Relaxed structures: In8Te3Se3S2

In In8Te3Se3S2, one In atom in 16 (site 7 of 8) was replaced by Zn or Ga. All runs used one cell of 32 atoms, in which the atoms and the lattice relaxed.

In8Te3Se3S2 (Pm), relaxed in r2SCAN+D4:
{"group": "Pm", "cell": {"a": 7.094, "b": 4.108, "c": 17.446, "beta": 90.17}, "sites": [["In", "1a", 0.0019, 0, 0.5747], ["In", "1a", 0.3295, 0, 0.0874], ["In", "1a", 0.3297, 0, 0.9277], ["In", "1a", 0.999, 0, 0.4143], ["In", "1b", 0.5188, 0.5, 0.5737], ["In", "1b", 0.5225, 0.5, 0.4148], ["In", "1b", 0.8146, 0.5, 0.9273], ["In", "1b", 0.8167, 0.5, 0.0876], ["S", "1a", 0.6583, 0, 0.1489], ["S", "1b", 0.8442, 0.5, 0.3523], ["Se", "1a", 0.656, 0, 0.8555], ["Se", "1b", 0.1558, 0.5, 0.1554], ["Se", "1b", 0.8445, 0.5, 0.647], ["Te", "1a", 0.3428, 0, 0.3321], ["Te", "1a", 0.3448, 0, 0.6574], ["Te", "1b", 0.1542, 0.5, 0.8439]]}

Zn substituting for In (site 7 of 8) in In8Te3Se3S2 (Pm), 1 in 16, relaxed in r2SCAN+D3(BJ):
32
Lattice="-7.0846 4.102 0.0232 7.0846 4.102 -0.0232 0.0535 -4.102 -16.9239" pbc="T T T"
In 4.793 0 -15.939
In 1.357 -2.038 -15.652
In 1.357 2.038 -15.652
In -2.298 0 -15.642
Se 2.541 0 -14.467
Se -4.613 0 -14.388
Te -1.081 -2.104 -14.269
Te -1.081 2.104 -14.269
Te -2.393 0 -11.182
Te 4.682 0 -11.202
Se -5.941 2.051 -11.005
Se 1.143 2.051 -11.028
In 0.038 0 -9.759
In 3.447 2.054 -9.753
In 0.033 4.102 -9.761
In -3.638 2.048 -9.729
In 0.051 0 -6.961
In -3.665 2.051 -6.958
In 3.419 2.051 -6.981
In 0.055 4.102 -6.962
S -5.94 2.051 -5.856
S 1.144 2.051 -5.88
Te 4.696 4.102 -5.559
Te -2.382 4.102 -5.535
Se -1.164 1.983 -2.569
Se -1.164 6.221 -2.569
S -4.675 4.102 -2.54
S 2.481 4.102 -2.5
Zn 4.705 4.102 -1.652
In 1.282 2.064 -1.526
In -2.338 4.102 -1.497
In 1.282 6.14 -1.526

Zn substituting for In (site 7 of 8) in In8Te3Se3S2 (Pm), 1 in 16, relaxed in rVV10:
32
Lattice="-7.2367 4.1847 0.0241 7.2367 4.1847 -0.0241 0.057 -4.1847 -16.8347" pbc="T T T"
In 4.898 0 -15.848
In 1.399 -2.073 -15.534
In -2.336 0 -15.512
In 1.399 2.073 -15.534
Se 2.608 0 -14.309
Se -4.704 0 -14.238
Te -1.09 -2.153 -14.132
Te -1.09 2.153 -14.132
Te -2.45 0 -11.175
Te 4.773 0 -11.193
Se 1.164 -2.094 -11.048
Se 1.164 2.094 -11.048
In 0.039 0 -9.743
In -3.73 2.087 -9.707
In 3.507 2.097 -9.731
In 0.032 4.185 -9.744
In 0.051 0 -6.891
In -3.761 2.094 -6.887
In 3.476 2.09 -6.911
In 0.054 4.185 -6.89
S -6.073 2.093 -5.758
S 1.164 2.092 -5.782
Te -2.441 4.185 -5.454
Te 4.79 4.185 -5.482
Se -1.183 2.024 -2.619
S -4.761 4.185 -2.583
S 2.543 4.185 -2.559
Se -1.183 6.345 -2.619
Zn 4.805 4.185 -1.683
In 1.32 2.107 -1.556
In 1.32 6.262 -1.556
In -2.382 4.185 -1.504

Zn substituting for In (site 7 of 8) in In8Te3Se3S2 (Pm), 1 in 16, relaxed in r2SCAN+D4:
32
Lattice="-7.0947 4.1089 0.025 7.0947 4.1089 -0.025 0.0576 -4.1089 -17.0286" pbc="T T T"
In 4.806 0 -16.046
In 1.361 -2.042 -15.756
In 1.361 2.042 -15.756
In -2.296 0 -15.743
Se 2.55 0 -14.577
Se -4.616 0 -14.494
Te -1.079 -2.108 -14.371
Te -1.079 2.108 -14.371
Te 4.69 0 -11.259
Te -2.396 0 -11.24
Se -5.949 2.054 -11.051
Se 1.146 2.055 -11.076
In 0.035 0 -9.812
In -3.639 2.051 -9.783
In 3.456 2.057 -9.808
In 0.032 4.109 -9.814
In 0.051 0 -7.011
In -3.664 2.055 -7.007
In 3.431 2.054 -7.032
In 0.055 4.109 -7.013
S -5.945 2.055 -5.913
S 1.15 2.054 -5.938
Te -2.383 4.109 -5.579
Te 4.706 4.109 -5.605
Se -1.167 1.987 -2.572
Se -1.167 6.231 -2.572
S -4.68 4.109 -2.535
S 2.484 4.109 -2.497
Zn 4.713 4.109 -1.661
In 1.283 2.067 -1.527
In -2.339 4.109 -1.496
In 1.283 6.151 -1.527

Ga substituting for In (site 7 of 8) in In8Te3Se3S2 (Pm), 1 in 16, relaxed in r2SCAN+D3(BJ):
32
Lattice="-7.0514 4.0877 0.0199 7.0514 4.0877 -0.0199 0.0456 -4.0877 -17.2699" pbc="T T T"
In 4.756 0 -16.174
In 1.343 -2.052 -16.003
In -2.324 0 -16.005
In 1.343 2.052 -16.003
Se 2.49 0 -14.8
Se -4.609 0 -14.697
Te -1.082 -2.074 -14.599
Te -1.082 2.074 -14.599
Te -2.386 0 -11.372
Te 4.661 0 -11.404
Se -5.912 2.045 -11.196
Se 1.139 2.042 -11.215
In 0.035 0 -9.934
In -3.616 2.047 -9.908
In 3.435 2.04 -9.928
In 0.03 4.088 -9.944
In 3.41 2.041 -7.16
In 0.051 0 -7.139
In -3.641 2.047 -7.14
In 0.056 4.088 -7.149
S -5.911 2.042 -6.026
S 1.141 2.046 -6.046
Te -2.365 4.088 -5.692
Te 4.673 4.088 -5.719
Se -1.18 1.944 -2.605
S -4.667 4.088 -2.638
Se -1.18 6.231 -2.605
S 2.517 4.088 -2.519
In 1.294 2.018 -1.519
In -2.376 4.088 -1.508
Ga 4.693 4.088 -1.538
In 1.294 6.157 -1.519

Ga substituting for In (site 7 of 8) in In8Te3Se3S2 (Pm), 1 in 16, relaxed in rVV10:
32
Lattice="-7.2219 4.1815 0.0189 7.2219 4.1815 -0.0189 0.0448 -4.1815 -17.0204" pbc="T T T"
In 4.863 0 -15.893
In 1.384 -2.095 -15.735
In -2.385 0 -15.728
In 1.384 2.095 -15.735
Se 2.548 0 -14.491
Se -4.723 0 -14.398
Te -1.1 -2.12 -14.317
Te -1.1 2.12 -14.317
Te -2.447 0 -11.27
Te 4.769 0 -11.298
Se 1.17 2.088 -11.151
Se -6.052 2.093 -11.132
In 0.04 4.181 -9.851
In 0.043 0 -9.839
In -3.717 2.094 -9.801
In 3.505 2.088 -9.82
In 0.054 0 -6.987
In -3.751 2.092 -6.986
In 3.471 2.089 -7.005
In 0.059 4.181 -7.001
S -6.062 2.088 -5.851
S 1.16 2.093 -5.87
Te 4.78 4.181 -5.569
Te -2.427 4.181 -5.546
S -4.774 4.181 -2.675
Se -1.205 1.991 -2.643
S 2.585 4.181 -2.568
Se -1.205 6.372 -2.643
In 1.332 2.071 -1.557
Ga 4.803 4.181 -1.555
In 1.332 6.292 -1.557
In -2.432 4.181 -1.529

Ga substituting for In (site 7 of 8) in In8Te3Se3S2 (Pm), 1 in 16, relaxed in r2SCAN+D4:
32
Lattice="-7.0607 4.0935 0.0223 7.0607 4.0935 -0.0223 0.0512 -4.0935 -17.3964" pbc="T T T"
In 4.774 0 -16.303
In 1.35 -2.055 -16.129
In -2.315 0 -16.128
In 1.35 2.055 -16.129
Se 2.504 0 -14.934
Se -4.605 0 -14.827
Te -1.076 -2.078 -14.721
Te -1.076 2.078 -14.721
Te 4.669 0 -11.47
Te -2.389 0 -11.441
Se -5.918 2.049 -11.252
Se 1.142 2.045 -11.274
In 0.032 0 -9.998
In -3.616 2.05 -9.971
In 3.444 2.044 -9.993
In 0.031 4.093 -10.007
In 0.047 0 -7.201
In -3.643 2.048 -7.198
In 3.418 2.046 -7.221
In 0.05 4.093 -7.211
S -5.918 2.045 -6.092
S 1.142 2.049 -6.115
Te 4.68 4.093 -5.775
Te -2.37 4.093 -5.749
Se -1.182 1.947 -2.611
S -4.67 4.093 -2.633
Se -1.182 6.24 -2.611
S 2.522 4.093 -2.517
In 1.295 2.021 -1.521
In -2.375 4.093 -1.508
Ga 4.703 4.093 -1.544
In 1.295 6.166 -1.521
